Crystal record: EuCuSCl (P4/nmm)

This crystal was derived from EuCuSF (P4/nmm) by replacing F by Cl.

Method
VASP relaxed the cell in PBEsol, with PBE PAW potentials (S, Cl, Cu, Eu), a 520 eV cutoff, Gaussian smearing of 0.1 eV. That geometry also served for r2SCAN (VASP). A copy was also relaxed with the machine-learned potential SevenNet-l3i5.

Computing times, on virtual CPUs of a shared Intel Xeon server
Method | k-points | One run
PBEsol (VASP) | 8×8×4 | 7.5 min on 16 CPUs
r2SCAN (VASP) | 8×8×4 | 5.1 min on 16 CPUs
HSE06 (VASP) | 5×5×2 | 19 min on 16 CPUs
SevenNet-l3i5 | n/a | under 1 s on 1 CPU
One run is the wall time to compute the 8-atom cell from scratch, at fixed geometry with those k-points, plus any analysis of its bands, orbitals and charges, which differs between methods.

A machine-learned potential finds that this structure, once disturbed, distorts and gains at least 95 meV per atom. The formation energy's elemental references include the S8 molecule. PBEsol: Without U the 4f levels lie too near the Fermi level. r2SCAN: Without U the 4f levels lie too near the Fermi level. The density of states is a broadened average over interpolated bands, and can be 20% or more from the value at the Fermi level itself. Bulk EuCuSCl was computed with parallel spins. At its relaxed geometry under PBEsol, one antiparallel start ends within 15 meV per magnetic atom, so the true order is left open.

Structure
The crystal is tetragonal (P4/nmm). Its primitive cell in extended XYZ format, in Å:
8
Lattice="0 4.269 0 0 0 4.269 8.3443 0 0" pbc="T T T"
Cl 4.172 0 0
Cl 4.172 2.134 2.134
S 7.204 2.134 0
S 1.14 0 2.134
Cu 0 0 0
Cu 0 2.134 2.134
Eu 2.316 2.134 0
Eu 6.028 0 2.134

Stability
At 0 K, SevenNet-l3i5 finds it unstable against strain.

Properties
Property | Method and value
Formation energy (eV/atom) | PBEsol gives −1.389, SevenNet-l3i5 gives −1.336
Spin moment per atom (μB) | PBEsol gives 1.74, r2SCAN gives 1.75
Volume per atom (Å³) | PBEsol gives 19.01, SevenNet-l3i5 gives 20.48
Density of states at E_F (states/eV per atom) | PBEsol gives 2.24, r2SCAN gives 1.44

It has no band gap in PBEsol, and the states at the Fermi level are mainly Eu f.